Computed properties of VIr2 (C2/m)

VIr2 was modelled from CrIr2 (C2/m) by replacing Cr by W, then replacing W by V.

Structure relaxed by r2SCAN in our DFT code. Relaxed separately: the hybrid HSE06 (our DFT code) and the machine-learned potential PET-OMAD-S.

Computing times, on virtual CPUs of a shared AMD EPYC server
Method | k-points | One run
r2SCAN (our DFT code) | 14×14×6 | 2.2 min on 1 CPU
r2SCAN (VASP) | 14×14×6 | not given
r2SCAN+D3(BJ) (our DFT code) | 14×14×6 | 79 s on 1 CPU
HSE06 (our DFT code) | 13×13×6 | 69 s on 12 CPUs
PET-OMAD-S | n/a | under 1 s on 1 CPU
One run is the wall time to compute the 6-atom cell from scratch, at fixed geometry with those k-points, plus any analysis of its bands, orbitals and charges, which differs between methods.

HSE06 tends to make a metal's bands too wide and its moments too large, so a GGA is often nearer to measurement. The density of states is a broadened average over interpolated bands, and can be 20% or more from the value at the Fermi level itself.

The crystal is monoclinic (C2/m). Its primitive cell in POSCAR format:
VIr2
1.0
0 -2.7154 0
-4.9092 1.3577 0.0638
1.6089 0 -6.2415
V Ir
2 4
Direct
0.9639 0.9279 0.7066
0.0361 0.0721 0.2934
0.6824 0.3648 0.6248
0.3176 0.6352 0.3752
0.6372 0.2744 0.0222
0.3628 0.7256 0.9778

Method | Formation energy (eV/atom) | Volume per atom (Å³) | Bulk modulus (GPa) | Density of states within 0.4 eV of E_F (states/eV per atom)
r2SCAN | −0.452 | 13.82 | n/a | 0.88
HSE06 | −0.484 | 13.63 | n/a | 0.63
PET-OMAD-S | −0.422 | 13.57 | 310 | n/a

It has no band gap in r2SCAN, and the states at the Fermi level are mainly V d and Ir d. It has none in HSE06 either.

At 0 K, PBEsol in our DFT code finds no imaginary vibration at the zone centre.